Relaxed structures: Zr2TiCo3Cu6

Biaxial strain was applied to Zr2TiCo3Cu6 in the (001) plane. Positive strain is tensile. Indices refer to the conventional cell of the ordered crystal (Fmmm). On the tetragonal axes of the simpler crystal in which Ti and Zr aren't told apart, (001) is of the type {110}. The atoms and the rest of the lattice relaxed, so that the only stress is the imposed one.

Zr2TiCo3Cu6 (Fmmm), relaxed in r2SCAN+rVV10:
{"group": "Fmmm", "cell": {"a": 5.001, "b": 8.182, "c": 15.028}, "sites": [["Co", "4b", 0, 0, 0.5], ["Co", "8i", 0, 0, 0.1606], ["Cu", "8f", 0.25, 0.25, 0.25], ["Cu", "16j", 0.25, 0.25, 0.0806], ["Ti", "4a", 0, 0, 0], ["Zr", "8i", 0, 0, 0.3335]]}

Zr2TiCo3Cu6 (Fmmm), -1.6% biaxial strain in the (001) plane, relaxed in r2SCAN:
{"group": "Fmmm", "cell": {"a": 4.936, "b": 8.089, "c": 15.424}, "sites": [["Co", "4b", 0, 0, 0.5], ["Co", "8i", 0, 0, 0.1609], ["Cu", "8f", 0.25, 0.25, 0.25], ["Cu", "16j", 0.25, 0.25, 0.0798], ["Ti", "4a", 0, 0, 0], ["Zr", "8i", 0, 0, 0.3339]]}

Zr2TiCo3Cu6 (Fmmm), -1.6% biaxial strain in the (001) plane, relaxed in PBEsol:
{"group": "Fmmm", "cell": {"a": 4.916, "b": 8.031, "c": 15.321}, "sites": [["Co", "4b", 0, 0, 0.5], ["Co", "8i", 0, 0, 0.1613], ["Cu", "8f", 0.25, 0.25, 0.25], ["Cu", "16j", 0.25, 0.25, 0.08], ["Ti", "4a", 0, 0, 0], ["Zr", "8i", 0, 0, 0.3339]]}

Zr2TiCo3Cu6 (Fmmm), -1.6% biaxial strain in the (001) plane, relaxed in HSE06:
{"group": "Fmmm", "cell": {"a": 4.908, "b": 8.246, "c": 15.285}, "sites": [["Co", "4b", 0, 0, 0.5], ["Co", "8i", 0, 0, 0.16], ["Cu", "8f", 0.25, 0.25, 0.25], ["Cu", "16j", 0.25, 0.25, 0.0804], ["Ti", "4a", 0, 0, 0], ["Zr", "8i", 0, 0, 0.3334]]}

Zr2TiCo3Cu6 (Fmmm), -0.8% biaxial strain in the (001) plane, relaxed in r2SCAN:
{"group": "Fmmm", "cell": {"a": 4.976, "b": 8.155, "c": 15.239}, "sites": [["Co", "4b", 0, 0, 0.5], ["Co", "8i", 0, 0, 0.1607], ["Cu", "8f", 0.25, 0.25, 0.25], ["Cu", "16j", 0.25, 0.25, 0.0802], ["Ti", "4a", 0, 0, 0], ["Zr", "8i", 0, 0, 0.3337]]}

Zr2TiCo3Cu6 (Fmmm), -0.8% biaxial strain in the (001) plane, relaxed in PBEsol:
{"group": "Fmmm", "cell": {"a": 4.956, "b": 8.097, "c": 15.147}, "sites": [["Co", "4b", 0, 0, 0.5], ["Co", "8i", 0, 0, 0.1611], ["Cu", "8f", 0.25, 0.25, 0.25], ["Cu", "16j", 0.25, 0.25, 0.0804], ["Ti", "4a", 0, 0, 0], ["Zr", "8i", 0, 0, 0.3337]]}

Zr2TiCo3Cu6 (Fmmm), -0.8% biaxial strain in the (001) plane, relaxed in HSE06:
{"group": "Fmmm", "cell": {"a": 4.948, "b": 8.313, "c": 15.093}, "sites": [["Co", "4b", 0, 0, 0.5], ["Co", "8i", 0, 0, 0.1598], ["Cu", "8f", 0.25, 0.25, 0.25], ["Cu", "16j", 0.25, 0.25, 0.0808], ["Ti", "4a", 0, 0, 0], ["Zr", "8i", 0, 0, 0.3333]]}

Zr2TiCo3Cu6 (Fmmm), +0.8% biaxial strain in the (001) plane, relaxed in r2SCAN:
{"group": "Fmmm", "cell": {"a": 5.056, "b": 8.286, "c": 14.941}, "sites": [["Co", "4b", 0, 0, 0.5], ["Co", "8i", 0, 0, 0.1603], ["Cu", "8f", 0.25, 0.25, 0.25], ["Cu", "16j", 0.25, 0.25, 0.0809], ["Ti", "4a", 0, 0, 0], ["Zr", "8i", 0, 0, 0.3334]]}

Zr2TiCo3Cu6 (Fmmm), +0.8% biaxial strain in the (001) plane, relaxed in PBEsol:
{"group": "Fmmm", "cell": {"a": 5.036, "b": 8.227, "c": 14.882}, "sites": [["Co", "4b", 0, 0, 0.5], ["Co", "8i", 0, 0, 0.1607], ["Cu", "8f", 0.25, 0.25, 0.25], ["Cu", "16j", 0.25, 0.25, 0.081], ["Ti", "4a", 0, 0, 0], ["Zr", "8i", 0, 0, 0.3334]]}

Zr2TiCo3Cu6 (Fmmm), +0.8% biaxial strain in the (001) plane, relaxed in HSE06:
{"group": "Fmmm", "cell": {"a": 5.027, "b": 8.447, "c": 14.84}, "sites": [["Co", "4b", 0, 0, 0.5], ["Co", "8i", 0, 0, 0.1593], ["Cu", "8f", 0.25, 0.25, 0.25], ["Cu", "16j", 0.25, 0.25, 0.0813], ["Ti", "4a", 0, 0, 0], ["Zr", "8i", 0, 0, 0.3332]]}

Zr2TiCo3Cu6 (Fmmm), +1.6% biaxial strain in the (001) plane, relaxed in r2SCAN:
{"group": "Fmmm", "cell": {"a": 5.096, "b": 8.352, "c": 14.84}, "sites": [["Co", "4b", 0, 0, 0.5], ["Co", "8i", 0, 0, 0.1601], ["Cu", "8f", 0.25, 0.25, 0.25], ["Cu", "16j", 0.25, 0.25, 0.0811], ["Ti", "4a", 0, 0, 0], ["Zr", "8i", 0, 0, 0.3332]]}

Zr2TiCo3Cu6 (Fmmm), +1.6% biaxial strain in the (001) plane, relaxed in PBEsol:
{"group": "Fmmm", "cell": {"a": 5.076, "b": 8.293, "c": 14.788}, "sites": [["Co", "4b", 0, 0, 0.5], ["Co", "8i", 0, 0, 0.1605], ["Cu", "8f", 0.25, 0.25, 0.25], ["Cu", "16j", 0.25, 0.25, 0.0812], ["Ti", "4a", 0, 0, 0], ["Zr", "8i", 0, 0, 0.3333]]}

Zr2TiCo3Cu6 (Fmmm), +1.6% biaxial strain in the (001) plane, relaxed in r2SCAN+rVV10:
{"group": "Fmmm", "cell": {"a": 5.081, "b": 8.312, "c": 14.797}, "sites": [["Co", "4b", 0, 0, 0.5], ["Co", "8i", 0, 0, 0.1602], ["Cu", "8f", 0.25, 0.25, 0.25], ["Cu", "16j", 0.25, 0.25, 0.0811], ["Ti", "4a", 0, 0, 0], ["Zr", "8i", 0, 0, 0.3332]]}

Zr2TiCo3Cu6 (Fmmm), +1.6% biaxial strain in the (001) plane, relaxed in HSE06:
{"group": "Fmmm", "cell": {"a": 5.067, "b": 8.514, "c": 14.743}, "sites": [["Co", "4b", 0, 0, 0.5], ["Co", "8i", 0, 0, 0.159], ["Cu", "8f", 0.25, 0.25, 0.25], ["Cu", "16j", 0.25, 0.25, 0.0815], ["Ti", "4a", 0, 0, 0], ["Zr", "8i", 0, 0, 0.3331]]}

Zr2TiCo3Cu6 (Fmmm), +1.6% biaxial strain in the (001) plane, other dimensions held, relaxed in r2SCAN:
{"group": "Fmmm", "cell": {"a": 5.096, "b": 8.352, "c": 15.071}, "sites": [["Co", "4b", 0, 0, 0.5], ["Co", "8i", 0, 0, 0.1601], ["Cu", "8f", 0.25, 0.25, 0.25], ["Cu", "16j", 0.25, 0.25, 0.0808], ["Ti", "4a", 0, 0, 0], ["Zr", "8i", 0, 0, 0.3334]]}

Zr2TiCo3Cu6 (Fmmm), +1.6% biaxial strain in the (001) plane, other dimensions held, relaxed in PBEsol:
{"group": "Fmmm", "cell": {"a": 5.076, "b": 8.293, "c": 14.996}, "sites": [["Co", "4b", 0, 0, 0.5], ["Co", "8i", 0, 0, 0.1605], ["Cu", "8f", 0.25, 0.25, 0.25], ["Cu", "16j", 0.25, 0.25, 0.081], ["Ti", "4a", 0, 0, 0], ["Zr", "8i", 0, 0, 0.3334]]}

Zr2TiCo3Cu6 (Fmmm), +1.6% biaxial strain in the (001) plane, other dimensions held, relaxed in HSE06:
{"group": "Fmmm", "cell": {"a": 5.067, "b": 8.514, "c": 14.947}, "sites": [["Co", "4b", 0, 0, 0.5], ["Co", "8i", 0, 0, 0.159], ["Cu", "8f", 0.25, 0.25, 0.25], ["Cu", "16j", 0.25, 0.25, 0.0813], ["Ti", "4a", 0, 0, 0], ["Zr", "8i", 0, 0, 0.3331]]}
